Relaxed structures: Hf4VC5

One point defect at a time was put into Hf4VC5: V vacancy; V-on-Hf antisite (site 1 of 2); Hf vacancy (site 2 of 2). The perfect cell has 50 atoms. Its lattice was held, and the atoms relaxed.

Hf4VC5 (I4/mmm), relaxed in r2SCAN:
{"group": "I4/mmm", "cell": {"a": 3.234, "c": 22.651}, "sites": [["C", "2b", 0, 0, 0.5], ["C", "4e", 0, 0, 0.094], ["C", "4e", 0, 0, 0.3011], ["Hf", "4e", 0, 0, 0.1985], ["Hf", "4e", 0, 0, 0.404], ["V", "2a", 0, 0, 0]]}

A neutral V vacancy in Hf4VC5 (I4/mmm), 50-atom cell, relaxed in r2SCAN:
{"group": "I4/m", "cell": {"a": 7.231, "c": 22.651}, "sites": [["C", "2b", 0, 0, 0.5], ["C", "4e", 0, 0, 0.1009], ["C", "4e", 0, 0, 0.3013], ["C", "8h", 0.0885, 0.6635, 0], ["C", "16i", 0.1003, 0.6985, 0.199], ["C", "16i", 0.1003, 0.6993, 0.4058], ["Hf", "4e", 0, 0, 0.1998], ["Hf", "4e", 0, 0, 0.4056], ["Hf", "16i", 0.0985, 0.706, 0.0962], ["Hf", "16i", 0.0992, 0.6997, 0.3017], ["V", "8h", 0.081, 0.6815, 0.5]]}

A neutral V vacancy in Hf4VC5 (I4/mmm), 50-atom cell, relaxed in PBEsol:
{"group": "I4/m", "cell": {"a": 7.179, "c": 22.491}, "sites": [["C", "2b", 0, 0, 0.5], ["C", "4e", 0, 0, 0.1003], ["C", "4e", 0, 0, 0.3013], ["C", "8h", 0.0906, 0.6666, 0], ["C", "16i", 0.1, 0.6992, 0.4058], ["C", "16i", 0.1002, 0.6988, 0.199], ["Hf", "4e", 0, 0, 0.1999], ["Hf", "4e", 0, 0, 0.4052], ["Hf", "16i", 0.0988, 0.7051, 0.0964], ["Hf", "16i", 0.0994, 0.6996, 0.3018], ["V", "8h", 0.0857, 0.6828, 0.5]]}

A neutral V-on-Hf antisite (site 1 of 2) in Hf4VC5 (I4/mmm), 50-atom cell, relaxed in r2SCAN:
{"group": "I4", "cell": {"a": 7.231, "c": 22.651}, "sites": [["C", "2a", 0, 0, 0.1032], ["C", "2a", 0, 0, 0.2972], ["C", "2a", 0, 0, 0.4994], ["C", "2a", 0, 0, 0.7067], ["C", "2a", 0, 0, 0.8928], ["C", "8c", 0.097, 0.7089, 0.2057], ["C", "8c", 0.0989, 0.7004, 0.3944], ["C", "8c", 0.1, 0.7007, 0.9991], ["C", "8c", 0.1006, 0.6998, 0.6018], ["C", "8c", 0.1197, 0.7059, 0.7994], ["Hf", "2a", 0, 0, 0.3975], ["Hf", "2a", 0, 0, 0.6015], ["Hf", "2a", 0, 0, 0.9995], ["Hf", "8c", 0.0997, 0.7021, 0.1027], ["Hf", "8c", 0.1002, 0.6995, 0.4986], ["Hf", "8c", 0.1003, 0.698, 0.7045], ["Hf", "8c", 0.1005, 0.6987, 0.8951], ["V", "2a", 0, 0, 0.2039], ["V", "2a", 0, 0, 0.8], ["V", "8c", 0.0929, 0.7312, 0.2982]]}

A neutral V-on-Hf antisite (site 1 of 2) in Hf4VC5 (I4/mmm), 50-atom cell, relaxed in PBEsol:
{"group": "I4", "cell": {"a": 7.179, "c": 22.491}, "sites": [["C", "2a", 0, 0, 0.1039], ["C", "2a", 0, 0, 0.2969], ["C", "2a", 0, 0, 0.4992], ["C", "2a", 0, 0, 0.7067], ["C", "2a", 0, 0, 0.8933], ["C", "8c", 0.0972, 0.7095, 0.2057], ["C", "8c", 0.0992, 0.7004, 0.3942], ["C", "8c", 0.1, 0.7005, 0.9992], ["C", "8c", 0.1003, 0.6996, 0.6017], ["C", "8c", 0.1147, 0.7028, 0.7995], ["Hf", "2a", 0, 0, 0.3973], ["Hf", "2a", 0, 0, 0.6016], ["Hf", "2a", 0, 0, 0.9995], ["Hf", "8c", 0.0996, 0.6979, 0.7041], ["Hf", "8c", 0.0999, 0.7018, 0.1026], ["Hf", "8c", 0.1001, 0.6998, 0.4986], ["Hf", "8c", 0.1002, 0.6992, 0.8956], ["V", "2a", 0, 0, 0.2032], ["V", "2a", 0, 0, 0.7998], ["V", "8c", 0.0909, 0.7271, 0.2986]]}

A neutral Hf vacancy (site 2 of 2) in Hf4VC5 (I4/mmm), 50-atom cell, relaxed in r2SCAN:
{"group": "I4", "cell": {"a": 7.231, "c": 22.651}, "sites": [["C", "2a", 0, 0, 0.1064], ["C", "2a", 0, 0, 0.3008], ["C", "2a", 0, 0, 0.4991], ["C", "2a", 0, 0, 0.7053], ["C", "2a", 0, 0, 0.8845], ["C", "8c", 0.0919, 0.6852, 0.8003], ["C", "8c", 0.0982, 0.699, 0.2064], ["C", "8c", 0.1, 0.6995, 0.3945], ["C", "8c", 0.1023, 0.6886, 0.9985], ["C", "8c", 0.1023, 0.6995, 0.601], ["Hf", "2a", 0, 0, 0.205], ["Hf", "2a", 0, 0, 0.3963], ["Hf", "2a", 0, 0, 0.6003], ["Hf", "8c", 0.0977, 0.7039, 0.1005], ["Hf", "8c", 0.0992, 0.7033, 0.8976], ["Hf", "8c", 0.0998, 0.7007, 0.7032], ["Hf", "8c", 0.1087, 0.6989, 0.4984], ["V", "2a", 0, 0, 0.8], ["V", "8c", 0.0786, 0.6901, 0.3005]]}

A neutral Hf vacancy (site 2 of 2) in Hf4VC5 (I4/mmm), 50-atom cell, relaxed in PBEsol:
{"group": "I4", "cell": {"a": 7.179, "c": 22.491}, "sites": [["C", "2a", 0, 0, 0.1057], ["C", "2a", 0, 0, 0.3006], ["C", "2a", 0, 0, 0.4989], ["C", "2a", 0, 0, 0.7052], ["C", "2a", 0, 0, 0.8859], ["C", "8c", 0.0949, 0.6899, 0.8003], ["C", "8c", 0.0988, 0.6991, 0.2062], ["C", "8c", 0.1002, 0.6994, 0.3944], ["C", "8c", 0.1018, 0.6995, 0.6009], ["C", "8c", 0.1021, 0.6903, 0.9987], ["Hf", "2a", 0, 0, 0.2048], ["Hf", "2a", 0, 0, 0.3965], ["Hf", "2a", 0, 0, 0.6007], ["Hf", "8c", 0.0981, 0.7031, 0.1007], ["Hf", "8c", 0.0993, 0.7033, 0.8974], ["Hf", "8c", 0.1, 0.7005, 0.7033], ["Hf", "8c", 0.1079, 0.6991, 0.4984], ["V", "2a", 0, 0, 0.7998], ["V", "8c", 0.0858, 0.6917, 0.3005]]}
